Relaxed structures from a DFT study of Gd on Si's site in ZrSiO4 (I41/amd)

They can include metastable forms and reference structures, such as a clean host or a free molecule. Learned potentials proposed many of the starting structures, and made any amorphous part.

A periodic cell (GdO64Si15Zr16, charge +1), relaxed in HSE06:
96
Lattice="6.6226 -6.6226 5.988 6.6226 6.6226 5.988 -6.6226 -6.6226 5.988" pbc="T T T"
O -1.242 -1.667 2.655
O 1.193 -1.431 2.672
Zr 3.706 1.677 3.627
Si -0.035 -1.618 3.731
O 3.269 -2.819 4.133
O 3.386 -0.379 4.142
O 0.011 -2.855 4.778
O -0.042 -0.412 4.835
Zr 0.008 -4.964 5.201
Si 3.309 -1.607 5.214
O -4.548 -4.989 5.65
O 4.487 -4.936 5.608
O 4.478 1.685 5.614
O -2.083 -4.96 5.676
O 2.094 -4.964 5.668
O 1.916 1.345 5.857
O 2.092 -1.615 6.285
O 4.514 -1.634 6.292
Zr 6.587 4.978 6.635
Si -3.322 -4.961 6.681
Si 3.332 -4.966 6.733
Zr 0 -1.67 6.707
Zr 6.602 -1.711 6.67
Si 3.357 1.636 6.761
O 6.501 -6.285 6.904
O 6.631 -3.695 6.958
O 0.082 -6.179 7.1
O 0.083 -3.754 7.099
O 6.602 0.437 7.155
O 6.616 2.868 7.156
O 3.372 -6.191 7.79
O -3.448 -6.131 7.828
O -3.441 -3.789 7.822
O 3.37 -3.755 7.806
O 3.326 0.432 7.81
O 3.269 2.867 7.774
Zr -3.329 -8.291 8.222
Zr 3.31 -8.263 8.209
Si 0.212 -4.967 8.155
Zr 3.319 -1.686 8.217
Si 6.586 1.651 8.227
Gd 7.275 -5.091 8.363
O -1.235 -8.19 8.604
O 1.21 -8.229 8.601
O -1.227 -1.761 8.588
O 1.217 -1.711 8.597
O 5.393 -1.672 8.635
O 7.837 -1.799 8.686
O -1.019 -4.97 9.226
O 1.355 -4.971 9.271
O 5.365 1.667 9.298
O 7.797 1.654 9.318
O 5.482 -4.966 9.534
Si -0.01 -8.231 9.673
Zr 3.43 -4.968 9.728
Si -0.009 -1.712 9.661
Si 6.59 -1.685 9.725
Zr 3.276 1.651 9.722
Zr 9.89 1.668 9.771
O 3.273 -9.504 10.134
O 3.324 -7.06 10.145
O 10.05 -2.884 10.106
O 9.918 -0.453 10.134
O 3.292 -0.437 10.137
O 3.319 -2.878 10.155
O 8.358 -4.845 10.495
O -0.024 -9.466 10.696
O -0.031 -0.474 10.672
O -0.007 -7.026 10.766
O -0.005 -2.918 10.759
O 6.608 -0.439 10.77
O 6.546 -2.867 10.851
Zr -0.066 -11.587 11.205
Si 3.295 -8.284 11.209
Si 3.294 -1.652 11.215
Si 9.937 -1.68 11.194
Zr 0.074 -4.979 11.253
Zr 6.354 -4.961 11.426
O 2.042 -4.972 11.665
O 4.397 -4.951 11.764
O 8.705 -1.707 12.249
O 2.089 -8.252 12.295
O 4.507 -8.313 12.291
O 2.08 -1.668 12.292
O 11.127 -1.692 12.286
O 4.495 -1.618 12.311
Zr 6.616 -1.636 12.695
Si 3.174 -4.96 12.801
O 6.474 -6.208 13.225
O 6.556 -3.743 13.205
O 3.22 -6.179 13.846
O 3.2 -3.735 13.843
Zr 3.298 -8.247 14.207
Si 6.565 -4.971 14.27
O 7.815 -4.982 15.285
O 5.34 -4.939 15.312

A periodic cell (GdO64Si15Zr16, net moment 1 μB), relaxed in HSE06:
96
Lattice="6.6226 -6.6226 5.988 6.6226 6.6226 5.988 -6.6226 -6.6226 5.988" pbc="T T T"
O 1.172 -1.408 2.646
O -1.251 -1.677 2.672
Si -0.034 -1.623 3.73
Zr 3.582 1.685 3.727
O 3.248 -2.821 4.13
O 3.371 -0.394 4.162
O 0.034 -2.862 4.774
O -0.033 -0.43 4.839
Zr 0.01 -4.966 5.216
Si 3.307 -1.618 5.223
O 4.468 -4.898 5.585
O -4.572 -5.007 5.697
O -2.099 -4.975 5.673
O 2.085 -4.965 5.674
O 4.502 1.674 5.656
O 1.94 1.541 6.05
O 4.519 -1.651 6.292
O 2.099 -1.614 6.3
Zr 6.577 4.946 6.609
Si -3.32 -4.956 6.71
Si 3.329 -4.962 6.732
Zr 0.002 -1.665 6.701
Zr 6.605 -1.721 6.674
O 6.334 -6.342 6.809
Si 3.369 1.643 6.813
O 6.606 -3.695 6.926
O 0.053 -6.177 7.114
O 0.049 -3.758 7.109
O 6.614 0.429 7.16
O 6.623 2.857 7.161
O 3.378 -6.195 7.779
O -3.461 -6.132 7.842
O -3.38 -3.762 7.813
O 3.37 -3.756 7.81
O 3.415 0.426 7.866
O 3.369 2.867 7.86
Zr -3.333 -8.276 8.228
Zr 3.311 -8.271 8.224
Si 0.149 -4.966 8.185
Zr 3.328 -1.681 8.226
Si 6.6 1.641 8.231
Gd 7.207 -5.189 8.25
O -1.243 -8.185 8.614
O 1.207 -8.231 8.604
O -1.222 -1.747 8.585
O 1.227 -1.743 8.585
O 5.402 -1.68 8.641
O 7.842 -1.77 8.684
O -1.081 -4.977 9.248
O 1.324 -4.975 9.279
O 5.397 1.66 9.325
O 7.816 1.652 9.315
O 5.472 -4.978 9.512
Si 0.004 -1.727 9.644
Si -0.013 -8.232 9.673
Zr 3.45 -4.969 9.74
Si 6.601 -1.679 9.728
Zr 3.298 1.648 9.745
Zr 9.891 1.67 9.753
O 3.313 -7.065 10.143
O 8.21 -4.81 10.091
O 10.039 -2.864 10.125
O 3.262 -9.508 10.168
O 3.324 -2.877 10.161
O 3.281 -0.443 10.15
O 9.919 -0.44 10.151
O 0.019 -0.48 10.632
O -0.028 -9.475 10.68
O 0 -7.039 10.775
O -0.009 -2.924 10.752
O 6.618 -0.43 10.772
O 6.537 -2.84 10.867
Zr -0.08 -11.593 11.164
Si 3.294 -8.277 11.221
Zr 0.074 -4.993 11.239
Si 3.291 -1.655 11.224
Si 9.924 -1.67 11.209
Zr 6.502 -4.945 11.372
O 2.07 -4.972 11.664
O 4.461 -4.957 11.745
O 4.513 -8.296 12.289
O 2.09 -8.247 12.306
O 2.075 -1.673 12.296
O 8.699 -1.696 12.269
O 11.117 -1.725 12.292
O 4.488 -1.602 12.321
Zr 6.608 -1.635 12.7
Si 3.235 -4.96 12.777
O 6.515 -6.209 13.207
O 6.529 -3.725 13.209
O 3.251 -6.176 13.838
O 3.231 -3.732 13.829
Zr 3.301 -8.257 14.215
Si 6.585 -4.969 14.245
O 5.356 -4.961 15.293
O 7.831 -4.969 15.274

A periodic cell (GdO64Si15Zr16, charge -1), relaxed in HSE06:
96
Lattice="6.6226 -6.6226 5.988 6.6226 6.6226 5.988 -6.6226 -6.6226 5.988" pbc="T T T"
O -1.187 -1.587 2.645
O 1.25 -1.588 2.706
Si 0.005 -1.636 3.741
O 1.461 1.201 3.793
Zr 3.382 1.603 3.916
O 3.45 -0.488 4.14
O 3.335 -2.899 4.19
O 0.002 -2.891 4.783
O -0.114 -0.509 4.906
Zr 0.008 -4.958 5.232
Si 3.308 -1.661 5.232
O 4.46 -5.09 5.563
O 2.076 -4.965 5.681
O -4.552 -4.901 5.685
O -2.103 -4.916 5.688
O 4.6 1.649 5.724
O 2.16 1.77 5.877
O 2.071 -1.636 6.277
O 4.482 -1.514 6.322
Zr 6.576 -1.575 6.535
O 6.172 -3.499 6.649
Si -3.325 -4.988 6.747
Si 3.33 -4.965 6.724
Zr -0.011 -1.683 6.727
Zr 6.641 5.123 6.698
Si 3.412 1.696 6.84
O 6.678 -6.14 6.942
O -0.002 -6.167 7.121
O 0.011 -3.751 7.134
O 6.654 0.478 7.159
O 6.648 2.923 7.171
O -3.283 -6.222 7.779
O 3.371 -6.157 7.822
O 3.383 -3.718 7.758
O -3.545 -3.815 7.873
O 3.37 0.468 7.892
O 3.457 2.917 7.893
Zr -3.293 -8.277 8.225
Zr 3.357 -8.235 8.223
Si 0.04 -4.963 8.223
Gd 7.087 -4.447 8.246
Zr 3.313 -1.639 8.228
Si 6.627 1.7 8.227
O -1.185 -8.222 8.558
O 1.263 -8.124 8.55
O 7.776 -1.878 8.574
O -1.235 -1.707 8.629
O 1.214 -1.68 8.613
O 5.37 -1.641 8.67
O -1.181 -4.932 9.291
O 1.261 -4.939 9.282
O 5.423 1.656 9.33
O 7.837 1.665 9.318
O 5.428 -4.934 9.525
Si 0.046 -8.172 9.606
Si -0.001 -1.668 9.686
Si 6.603 -1.665 9.702
Zr 9.909 1.642 9.731
Zr 3.447 -4.952 9.761
Zr 3.317 1.685 9.764
O 3.309 -9.465 10.145
O 3.299 -2.854 10.131
O 9.866 -0.479 10.1
O 3.345 -7.046 10.169
O 9.962 -2.888 10.152
O 3.29 -0.414 10.182
O 0.137 -9.423 10.566
O -0.007 -6.984 10.723
O 6.694 -2.909 10.746
O -0.01 -0.423 10.693
O 0.02 -2.85 10.79
O 6.671 -0.45 10.765
Zr -0.066 -11.548 11.136
Si 3.306 -8.268 11.228
Zr 0.067 -4.89 11.22
Si 3.315 -1.654 11.22
Si 9.948 -1.664 11.211
Zr 6.661 -5.043 11.31
O 2.112 -4.949 11.652
O 4.541 -4.977 11.756
O 2.083 -8.251 12.287
O 4.491 -8.348 12.339
O 2.116 -1.663 12.31
O 4.557 -1.686 12.255
O 8.747 -1.665 12.289
O 11.169 -1.618 12.272
Zr 6.654 -1.651 12.674
Si 3.294 -4.969 12.758
O 6.633 -6.2 13.184
O 6.64 -3.724 13.156
O 3.257 -6.204 13.814
O 3.282 -3.753 13.831
Zr 3.298 -8.294 14.214
Si 6.641 -4.947 14.215
O 5.391 -4.95 15.248
O 7.867 -4.953 15.268

A periodic cell (GdO64Si15Zr16, net moment 1 μB), relaxed in HSE06:
96
Lattice="6.6226 -6.6226 5.988 6.6226 6.6226 5.988 -6.6226 -6.6226 5.988" pbc="T T T"
O -1.211 -1.595 2.67
O 1.227 -1.596 2.693
Si -0.002 -1.642 3.745
Zr 3.321 1.608 3.861
O 3.358 -2.891 4.2
O 3.365 -0.472 4.173
O -0.003 -2.885 4.804
O -0.048 -0.502 4.893
Zr -0.001 -4.958 5.263
Si 3.328 -1.664 5.258
O 4.497 -5.059 5.601
O -4.53 -5.007 5.634
O 2.085 -4.972 5.694
O -2.102 -4.942 5.699
O 4.575 1.647 5.711
O 2.131 1.653 5.833
O 6.459 -3.366 6.344
O 2.1 -1.679 6.32
O 4.525 -1.545 6.339
Si -3.341 -5.002 6.746
Si 3.334 -4.994 6.738
Zr -0.01 -1.701 6.713
Zr 6.601 -1.386 6.75
Zr 6.626 5.104 6.723
Si 3.379 1.653 6.82
O 6.634 -6.125 6.943
O -0.012 -6.195 7.138
O 0.003 -3.775 7.152
O 6.627 0.571 7.216
O 6.628 2.977 7.186
O -3.291 -6.216 7.811
O 3.327 -6.193 7.825
O -3.533 -3.791 7.825
O 3.438 -3.755 7.786
O 3.41 0.428 7.881
O 3.388 2.879 7.876
Zr -3.318 -8.28 8.246
Zr 3.336 -8.265 8.239
Si 0.009 -4.993 8.233
Gd 6.78 -4.377 8.211
Zr 3.293 -1.671 8.237
Si 6.622 1.801 8.28
O -1.212 -8.234 8.615
O 1.231 -8.16 8.588
O 5.426 -1.751 8.646
O 7.793 -1.803 8.625
O -1.232 -1.738 8.623
O 1.215 -1.719 8.617
O -1.206 -4.971 9.306
O 1.221 -4.981 9.306
O 5.414 1.705 9.356
O 7.832 1.706 9.352
Si 0.021 -8.222 9.648
O 7.985 -5.214 9.644
O 5.331 -5.021 9.566
Si -0.005 -1.736 9.677
Zr 3.361 -4.993 9.803
Si 6.615 -1.666 9.755
Zr 9.914 1.64 9.76
Zr 3.321 1.653 9.762
O 9.886 -0.481 10.133
O 3.275 -9.496 10.164
O 3.297 -7.077 10.175
O 3.281 -2.883 10.151
O 9.955 -2.896 10.156
O 3.341 -0.462 10.161
O 0.197 -9.654 10.399
O -0.011 -0.51 10.708
O -0.02 -7.095 10.81
O 0.006 -2.901 10.789
O 6.653 -2.921 10.768
O 6.627 -0.445 10.789
Zr -0.013 -11.715 11.082
Si 3.276 -8.289 11.243
Zr 0.016 -4.893 11.214
Si 3.313 -1.677 11.234
Si 9.935 -1.68 11.228
Zr 6.624 -5.056 11.304
O 2.064 -4.973 11.684
O 4.503 -4.988 11.784
O 4.483 -8.339 12.332
O 2.055 -8.222 12.309
O 2.1 -1.652 12.309
O 4.54 -1.707 12.292
O 8.719 -1.692 12.296
O 11.154 -1.645 12.295
Zr 6.631 -1.671 12.711
Si 3.26 -4.979 12.787
O 6.605 -6.241 13.154
O 6.634 -3.757 13.171
O 3.22 -6.21 13.846
O 3.256 -3.759 13.855
Zr 3.315 -8.303 14.225
Si 6.626 -5.006 14.197
O 7.868 -5.096 15.231
O 5.385 -5.047 15.238

A periodic cell (GdO64Si15Zr16, charge +3), relaxed in DD-RSH-CAM:
96
Lattice="6.6226 -6.6226 5.988 6.6226 6.6226 5.988 -6.6226 -6.6226 5.988" pbc="T T T"
O -1.191 -1.597 2.612
O 1.192 -1.613 2.631
O 1.435 1.315 3.641
Si -0.009 -1.633 3.728
Zr 3.459 1.502 3.921
O 3.288 -2.938 4.155
O 3.39 -0.543 4.188
O -0.013 -2.874 4.773
O -0.061 -0.479 4.854
Si 3.291 -1.746 5.242
Zr -0.002 -4.953 5.25
O 4.424 -5.141 5.515
O -2.241 -4.998 5.611
O 2.042 -5.002 5.641
O 4.633 1.617 5.717
O 2.215 1.636 5.804
O -4.839 -4.984 6.128
O 2.085 -1.694 6.316
O 4.504 -1.682 6.311
Si 3.277 -5.023 6.684
Zr -0.001 -1.662 6.721
Zr 6.52 -1.401 6.652
Zr 6.623 4.817 6.75
Si -3.332 -5.068 6.778
Si 3.436 1.638 6.81
O 5.928 -4.045 6.991
O -0.039 -3.753 7.136
O 6.667 0.513 7.119
O -0.025 -6.17 7.154
O 6.659 2.866 7.151
O 3.28 -3.793 7.744
O -3.201 -6.253 7.846
O 3.287 -6.204 7.798
O 5.799 -5.212 7.84
O -3.318 -3.818 7.85
O 3.416 0.421 7.863
O 3.44 2.855 7.859
Zr -3.291 -8.327 8.217
Zr 3.301 -8.286 8.231
Si 0.008 -4.956 8.213
Gd 7.705 -3.889 8.238
Zr 3.278 -1.698 8.239
Si 6.652 1.677 8.242
O -1.194 -8.314 8.636
O 5.409 -1.595 8.606
O 7.787 -1.63 8.597
O 1.209 -8.285 8.654
O -1.185 -1.601 8.691
O 1.211 -1.609 8.679
O 5.416 -4.85 9.103
O -1.151 -4.943 9.334
O 1.23 -4.945 9.275
O 5.45 1.646 9.307
O 7.851 1.634 9.292
Si 0 -8.276 9.715
Zr 3.287 -4.991 9.676
Si 6.577 -1.598 9.722
Zr 3.38 1.634 9.678
Zr 9.903 1.618 9.675
Si 0.025 -1.595 9.77
O 3.312 -2.869 10.107
O 9.876 -2.913 10.126
O 9.902 -0.497 10.1
O 3.277 -9.537 10.167
O 3.288 -7.11 10.155
O 3.266 -0.44 10.182
O 6.716 -2.955 10.583
O -0.033 -9.446 10.848
O -0.011 -7.029 10.766
O 0.028 -2.842 10.805
O 6.597 -0.455 10.831
O 0 -0.418 10.918
Zr -0.124 -11.547 11.033
Si 3.271 -8.326 11.236
Zr 0.091 -4.914 11.164
Si 3.311 -1.68 11.219
Si 9.913 -1.701 11.207
Zr 6.783 -5.043 11.25
O 4.589 -4.975 11.533
O 2.151 -4.968 11.608
O 2.049 -8.37 12.322
O 4.49 -8.308 12.32
O 2.104 -1.685 12.308
O 4.545 -1.716 12.267
O 8.719 -1.679 12.302
O 11.147 -1.688 12.267
Si 3.402 -4.966 12.645
Zr 6.63 -1.649 12.736
O 6.69 -6.183 13.137
O 6.698 -3.749 13.09
O 3.364 -6.182 13.733
O 3.356 -3.784 13.749
Zr 3.423 -8.208 14.219
Si 6.692 -4.946 14.166
O 5.446 -4.946 15.21
O 7.857 -4.939 15.31

A periodic cell (GdO64Si15Zr16, charge +2, net moment 1 μB), relaxed in DD-RSH-CAM:
96
Lattice="6.6226 -6.6226 5.988 6.6226 6.6226 5.988 -6.6226 -6.6226 5.988" pbc="T T T"
O -1.201 -1.676 2.644
O 1.18 -1.61 2.642
Si -0.012 -1.67 3.748
O 1.426 1.245 3.708
Zr 3.431 1.524 3.923
O 3.282 -2.924 4.149
O 3.369 -0.535 4.167
O 0.003 -2.908 4.786
O -0.083 -0.516 4.882
Zr 0.015 -4.957 5.238
Si 3.255 -1.725 5.233
O 4.474 -5.084 5.582
O -2.231 -4.967 5.63
O 2.075 -4.977 5.654
O 4.62 1.622 5.72
O 2.207 1.664 5.841
O -4.809 -5.014 6.078
O 2.057 -1.698 6.318
O 4.452 -1.613 6.291
Zr 6.506 -1.547 6.521
Si 3.306 -4.999 6.709
O 6.221 -3.572 6.73
Si -3.343 -5.048 6.783
Zr -0.014 -1.663 6.761
Si 3.438 1.646 6.828
Zr 6.617 4.817 6.752
O -0.029 -6.141 7.12
O -0.033 -3.739 7.147
O 6.661 0.463 7.118
O 6.66 2.846 7.161
O -3.221 -6.243 7.839
O 3.268 -6.194 7.803
O 3.347 -3.789 7.787
O -3.398 -3.812 7.868
O 3.404 0.433 7.88
O 3.456 2.863 7.871
O 5.881 -5.727 8.106
Zr -3.304 -8.313 8.207
Zr 3.312 -8.278 8.22
Si -0.005 -4.948 8.212
Zr 3.291 -1.68 8.241
Si 6.657 1.622 8.232
Gd 7.575 -3.981 8.254
O -1.204 -8.21 8.546
O 1.22 -8.153 8.552
O 7.801 -1.706 8.593
O 5.377 -1.607 8.621
O -1.198 -1.589 8.705
O 1.199 -1.596 8.7
O 5.447 -5.185 9.188
O -1.171 -4.935 9.321
O 1.217 -4.947 9.277
O 5.459 1.618 9.317
O 7.859 1.609 9.295
Si 0.007 -8.157 9.592
Zr 3.248 -4.997 9.699
Si 6.574 -1.631 9.685
Zr 3.374 1.639 9.697
Zr 9.927 1.624 9.693
Si 0.009 -1.561 9.798
O 3.306 -7.103 10.148
O 3.298 -2.877 10.114
O 9.92 -2.906 10.14
O 9.909 -0.485 10.114
O 3.266 -9.525 10.161
O 3.26 -0.44 10.186
O 6.671 -3.015 10.527
O 0.029 -9.383 10.588
O -0.022 -6.985 10.71
O 0.013 -2.831 10.821
O 6.624 -0.494 10.81
O -0.012 -0.403 10.957
Zr -0.101 -11.393 11.101
Si 3.285 -8.315 11.23
Zr 0.069 -4.921 11.198
Si 3.297 -1.683 11.214
Si 9.931 -1.693 11.206
Zr 6.784 -5.07 11.288
O 2.143 -4.973 11.619
O 4.571 -4.978 11.552
O 4.539 -1.717 12.242
O 2.068 -8.326 12.293
O 4.493 -8.329 12.327
O 2.101 -1.689 12.316
O 8.721 -1.701 12.271
O 11.143 -1.672 12.292
Si 3.392 -4.971 12.665
Zr 6.627 -1.63 12.691
O 6.689 -3.73 13.107
O 6.681 -6.165 13.169
O 3.363 -6.184 13.75
O 3.349 -3.781 13.759
Zr 3.378 -8.228 14.216
Si 6.686 -4.921 14.202
O 5.437 -4.921 15.234
O 7.875 -4.921 15.311

A periodic cell (GdO64Si15Zr16, charge +1), relaxed in DD-RSH-CAM:
96
Lattice="6.6226 -6.6226 5.988 6.6226 6.6226 5.988 -6.6226 -6.6226 5.988" pbc="T T T"
O -1.234 -1.656 2.657
O 1.188 -1.445 2.675
Zr 3.711 1.675 3.635
Si -0.035 -1.618 3.732
O 3.275 -2.813 4.136
O 3.387 -0.388 4.142
O 0.006 -2.847 4.78
O -0.039 -0.419 4.835
Zr 0.01 -4.964 5.197
Si 3.312 -1.607 5.214
O -4.534 -4.983 5.646
O 4.481 -4.943 5.611
O 4.464 1.681 5.617
O -2.091 -4.963 5.677
O 2.103 -4.964 5.666
O 1.919 1.364 5.864
O 2.101 -1.615 6.282
O 4.509 -1.632 6.291
Zr 6.588 4.975 6.626
Si -3.322 -4.961 6.684
Si 3.332 -4.967 6.733
Zr 0.001 -1.672 6.706
Zr 6.601 -1.704 6.659
Si 3.353 1.634 6.766
O 6.531 -6.288 6.882
O 6.633 -3.687 6.931
O 0.079 -6.17 7.099
O 0.08 -3.764 7.098
O 6.601 0.449 7.154
O 6.611 2.858 7.155
O 3.368 -6.182 7.791
O -3.448 -6.124 7.829
O -3.434 -3.797 7.824
O 3.367 -3.762 7.805
O 3.326 0.436 7.812
O 3.275 2.862 7.776
Zr -3.33 -8.298 8.224
Zr 3.314 -8.261 8.209
Si 0.201 -4.967 8.158
Zr 3.321 -1.687 8.216
Si 6.586 1.653 8.23
Gd 7.25 -5.075 8.363
O -1.226 -8.188 8.6
O 1.204 -8.228 8.597
O -1.22 -1.761 8.584
O 1.21 -1.715 8.594
O 5.401 -1.676 8.638
O 7.828 -1.798 8.685
O -1.021 -4.97 9.228
O 1.344 -4.971 9.267
O 5.373 1.665 9.299
O 7.791 1.657 9.318
O 5.466 -4.967 9.556
Si -0.009 -8.226 9.668
Zr 3.411 -4.969 9.732
Si -0.009 -1.718 9.655
Si 6.591 -1.685 9.727
Zr 3.28 1.65 9.718
Zr 9.893 1.666 9.771
O 3.278 -9.495 10.135
O 3.318 -7.066 10.146
O 10.048 -2.878 10.107
O 9.917 -0.462 10.133
O 3.292 -0.447 10.14
O 3.317 -2.871 10.154
O 8.366 -4.854 10.509
O -0.025 -9.451 10.69
O -0.031 -0.491 10.667
O -0.006 -7.028 10.762
O -0.006 -2.915 10.755
O 6.551 -2.862 10.85
O 6.609 -0.447 10.771
Zr -0.068 -11.587 11.195
Si 3.296 -8.282 11.209
Si 3.295 -1.655 11.216
Si 9.938 -1.68 11.194
Zr 0.083 -4.979 11.255
Zr 6.349 -4.964 11.435
O 2.044 -4.97 11.672
O 4.391 -4.953 11.769
O 8.716 -1.705 12.249
O 2.096 -8.256 12.294
O 4.499 -8.308 12.292
O 2.089 -1.671 12.292
O 11.123 -1.689 12.283
O 4.489 -1.623 12.31
Zr 6.619 -1.633 12.693
Si 3.175 -4.961 12.802
O 6.479 -6.198 13.227
O 6.551 -3.753 13.208
O 3.218 -6.172 13.847
O 3.203 -3.745 13.845
Zr 3.296 -8.243 14.209
Si 6.566 -4.972 14.275
O 7.811 -4.98 15.288
O 5.347 -4.943 15.314

A periodic cell (GdO64Si15Zr16, net moment 1 μB), relaxed in DD-RSH-CAM:
96
Lattice="6.6226 -6.6226 5.988 6.6226 6.6226 5.988 -6.6226 -6.6226 5.988" pbc="T T T"
O -1.236 -1.653 2.669
O 1.185 -1.47 2.666
Si -0.029 -1.629 3.732
Zr 3.572 1.672 3.714
O 3.27 -2.828 4.14
O 3.392 -0.417 4.149
O 0.016 -2.86 4.782
O -0.042 -0.449 4.847
Zr 0.013 -4.968 5.215
Si 3.311 -1.623 5.22
O 4.469 -4.939 5.596
O -4.547 -4.979 5.67
O -2.101 -4.975 5.679
O 2.096 -4.967 5.672
O 4.471 1.668 5.65
O 1.924 1.535 6.119
O 2.105 -1.612 6.291
O 4.51 -1.638 6.295
Zr 6.599 -1.694 6.643
Zr 6.587 4.964 6.603
Si -3.323 -4.961 6.708
Si 3.329 -4.966 6.733
Zr -0.001 -1.671 6.7
O 6.463 -6.326 6.805
Si 3.383 1.643 6.834
O 6.582 -3.658 6.865
O 0.055 -6.17 7.113
O 0.051 -3.769 7.109
O 6.608 0.448 7.158
O 6.613 2.855 7.157
O 3.372 -6.183 7.79
O -3.456 -6.134 7.829
O -3.405 -3.778 7.815
O 3.366 -3.76 7.804
O 3.423 0.434 7.88
O 3.38 2.867 7.863
Zr -3.332 -8.286 8.229
Zr 3.322 -8.265 8.224
Si 0.137 -4.968 8.186
Zr 3.329 -1.68 8.225
Si 6.6 1.652 8.234
Gd 7.164 -5.068 8.275
O -1.229 -8.182 8.596
O 1.207 -8.222 8.594
O -1.22 -1.762 8.579
O 1.218 -1.736 8.581
O 5.406 -1.681 8.644
O 7.829 -1.777 8.674
O -1.082 -4.974 9.251
O 1.31 -4.971 9.275
O 5.406 1.663 9.329
O 7.809 1.655 9.315
O 5.442 -4.969 9.554
Si -0.001 -1.731 9.637
Si -0.009 -8.22 9.655
Si 6.602 -1.678 9.725
Zr 3.303 1.652 9.748
Zr 3.425 -4.968 9.755
Zr 9.893 1.663 9.758
O 3.309 -7.069 10.148
O 8.236 -4.893 10.147
O 10.028 -2.868 10.126
O 9.914 -0.458 10.142
O 3.278 -9.493 10.162
O 3.318 -2.869 10.156
O 3.284 -0.45 10.157
O -0.007 -0.494 10.623
O -0.027 -9.453 10.656
O -0.005 -2.918 10.748
O 0 -7.032 10.761
O 6.62 -0.441 10.772
O 6.564 -2.843 10.855
Zr -0.076 -11.592 11.147
Si 3.295 -8.276 11.22
Zr 0.073 -4.981 11.24
Si 3.294 -1.658 11.223
Si 9.931 -1.674 11.206
Zr 6.487 -4.959 11.39
O 2.065 -4.969 11.673
O 4.443 -4.96 11.756
O 4.499 -8.298 12.295
O 2.093 -8.249 12.298
O 2.085 -1.683 12.292
O 8.717 -1.696 12.269
O 11.122 -1.699 12.285
O 4.488 -1.62 12.313
Zr 6.616 -1.637 12.695
Si 3.227 -4.962 12.785
O 6.501 -6.204 13.212
O 6.526 -3.737 13.206
O 3.24 -6.176 13.84
O 3.23 -3.745 13.837
Zr 3.297 -8.259 14.213
Si 6.576 -4.97 14.247
O 5.357 -4.959 15.295
O 7.821 -4.972 15.268

A periodic cell (GdO64Si15Zr16, net moment 1 μB), relaxed in DD-RSH-CAM:
96
Lattice="6.6226 -6.6226 5.988 6.6226 6.6226 5.988 -6.6226 -6.6226 5.988" pbc="T T T"
O -1.203 -1.599 2.673
O 1.217 -1.599 2.691
Si 0 -1.641 3.746
Zr 3.318 1.615 3.868
O 3.354 -2.878 4.199
O 3.357 -0.474 4.178
O -0.002 -2.876 4.805
O -0.032 -0.503 4.886
Zr -0.002 -4.958 5.263
Si 3.327 -1.662 5.26
O -4.521 -5.008 5.632
O 4.493 -5.041 5.605
O -2.108 -4.95 5.698
O 2.094 -4.972 5.694
O 4.57 1.647 5.714
O 2.147 1.646 5.836
O 6.511 -3.362 6.332
O 2.11 -1.679 6.323
O 4.518 -1.554 6.34
Si -3.341 -5 6.746
Si 3.334 -4.992 6.739
Zr -0.008 -1.698 6.711
Zr 6.626 5.086 6.717
Zr 6.605 -1.393 6.755
Si 3.383 1.651 6.824
O 6.628 -6.136 6.926
O -0.01 -6.187 7.138
O 0.001 -3.783 7.151
O 6.627 0.573 7.215
O 6.627 2.965 7.19
O -3.305 -6.207 7.808
O 3.332 -6.187 7.821
O -3.508 -3.79 7.816
O 3.436 -3.763 7.788
O 3.413 0.434 7.885
O 3.389 2.87 7.879
Zr -3.326 -8.273 8.243
Zr 3.341 -8.263 8.238
Si 0.005 -4.993 8.232
Gd 6.732 -4.411 8.203
Zr 3.291 -1.672 8.24
Si 6.622 1.792 8.279
O -1.209 -8.228 8.61
O 1.226 -8.165 8.582
O 5.433 -1.755 8.649
O 7.788 -1.805 8.632
O -1.22 -1.74 8.62
O 1.207 -1.726 8.616
O -1.198 -4.977 9.308
O 1.208 -4.984 9.307
O 5.423 1.704 9.357
O 7.824 1.704 9.353
Si 0.021 -8.214 9.634
O 5.315 -5.02 9.593
O 7.986 -5.153 9.656
Si -0.005 -1.74 9.674
Zr 3.348 -4.993 9.818
Si 6.616 -1.672 9.756
Zr 9.914 1.643 9.757
Zr 3.324 1.652 9.764
O 9.895 -0.484 10.137
O 3.276 -9.487 10.17
O 3.293 -7.083 10.173
O 3.282 -2.877 10.155
O 9.961 -2.885 10.16
O 3.336 -0.47 10.16
O 0.185 -9.658 10.365
O -0.01 -0.522 10.702
O -0.016 -7.117 10.81
O 0.004 -2.902 10.784
O 6.641 -2.903 10.785
O 6.628 -0.454 10.788
Zr -0.009 -11.721 11.071
Si 3.28 -8.284 11.244
Zr 0.014 -4.893 11.216
Si 3.31 -1.675 11.234
Si 9.938 -1.676 11.228
Zr 6.625 -5.05 11.302
O 2.067 -4.972 11.691
O 4.487 -4.992 11.792
O 4.482 -8.327 12.327
O 2.071 -8.211 12.312
O 2.103 -1.656 12.307
O 4.529 -1.698 12.292
O 8.728 -1.688 12.293
O 11.148 -1.65 12.297
Zr 6.629 -1.668 12.709
Si 3.255 -4.979 12.795
O 6.609 -6.233 13.147
O 6.631 -3.769 13.17
O 3.218 -6.2 13.853
O 3.253 -3.764 13.858
Zr 3.32 -8.302 14.224
Si 6.626 -5.012 14.193
O 5.395 -5.051 15.238
O 7.858 -5.095 15.228
